Monoclinic Sc2FeAlO6 from first principles

This crystal was built from Bi2FeAlO6 (C2/m; itself made from BiFeO3 by substitution) by replacing Bi by Sc.

VASP relaxed the cell in PBEsol, with PBE PAW potentials (O, Al, Sc_sv, Fe), a 520 eV cutoff, Gaussian smearing of 0.1 eV. A copy was also relaxed with the machine-learned potential MACE-MPA-0.

Computing times, on virtual CPUs of a shared server
Method | k-points | One run
PBEsol (VASP) | 8×8×4 | 2 min on 6 CPUs
MACE-MPA-0 | n/a | under 1 s on 1 CPU
One run is the wall time to compute the 10-atom cell from scratch, at fixed geometry with those k-points, plus any analysis of its bands, orbitals and charges, which differs between methods.

A machine-learned potential finds that this structure, once disturbed, distorts and gains at least 344 meV per atom. The density of states is a broadened average over interpolated bands, and can be 20% or more from the value at the Fermi level itself. In a related crystal, the spin moment per atom still moved on a denser k-mesh. PBEsol often misses the gap of magnetic compounds like this one. The spins were started parallel, and another order may lie lower.

data_Sc2FeAlO6
_symmetry_space_group_name_H-M 'C2/m'
_symmetry_Int_Tables_number 12
_cell_length_a 5.529
_cell_length_b 5.041
_cell_length_c 7.271
_cell_angle_alpha 90
_cell_angle_beta 91
_cell_angle_gamma 90
loop_
_atom_site_label
_atom_site_fract_x
_atom_site_fract_y
_atom_site_fract_z
O1 0.25 0.25 0.5
O2 0.5169 0 0.2528
O3 0.25 0.25 0
Al1 0 0.5 0.5
Fe1 0 0.5 0
Sc1 0.1194 0 0.7493

Method | Formation energy (eV/atom) | Spin moment per atom (μB) | Volume per atom (Å³) | Density of states at E_F (states/eV per atom)
PBEsol | −2.541 | 0.23 | 10.13 | 0.27
MACE-MPA-0 | n/a | n/a | 11.31 | n/a

It has no band gap in PBEsol, and the states at the Fermi level are mainly Fe d.

At 0 K, MACE-MPA-0 finds it unstable, with imaginary vibration at the zone centre (down to 260i cm⁻¹).